Relaxed structures: BiSbTe3

In a sheet of BiSbTe3, one Te atom in 12 (next to 1 Bi and 2 Sb) was replaced by S or I. All runs used one cell of 20 atoms, in which the atoms and the in-plane lattice relaxed.

S substituting for Te (next to 1 Bi and 2 Sb) in a sheet of BiSbTe3, 1 in 12, relaxed in PBE (VASP):
20
Lattice="4.3282 7.5334 0 -8.6563 0 0 0 0 20.4667" pbc="T T F"
Te -5.409 3.181 6.473
Te -1.083 3.181 6.473
Te 1.082 6.836 6.47
Te -3.246 6.853 6.464
Sb -3.246 4.432 8.093
Sb 1.082 4.407 8.181
Bi -5.385 0.611 8.274
Bi -1.107 0.611 8.274
Te -5.408 5.606 10.215
Te -1.084 5.606 10.215
Te -3.246 1.906 10.335
Te 1.082 1.914 10.265
Bi 1.082 6.936 12.197
Bi -3.246 6.903 12.307
Sb -5.531 3.164 12.371
Sb -0.961 3.164 12.371
S 1.082 4.271 13.597
Te -5.418 0.704 14.033
Te -1.074 0.704 14.033
Te -3.246 4.344 14.026

I substituting for Te (next to 1 Bi and 2 Sb) in a sheet of BiSbTe3, 1 in 12, spin-polarized, relaxed in PBE (VASP):
20
Lattice="4.4853 7.6101 0 -8.9706 0 0 0 0 20.4667" pbc="T T F"
Te -3.364 6.947 6.522
Te -5.66 3.272 6.555
Te -1.068 3.272 6.555
Te 1.121 6.953 6.567
Sb -3.364 4.487 8.072
Sb 1.121 4.483 8.181
Bi -5.647 0.627 8.273
Bi -1.081 0.627 8.273
Te -5.58 5.676 10.197
Te -1.148 5.676 10.197
Te 1.121 1.932 10.269
Te -3.364 1.95 10.38
Bi 1.121 6.998 12.104
Bi -3.364 6.973 12.165
Sb -5.506 3.08 12.277
Sb -1.222 3.08 12.277
Te -5.573 0.663 13.897
Te -1.155 0.663 13.897
Te -3.364 4.303 13.905
I 1.121 4.439 14.105
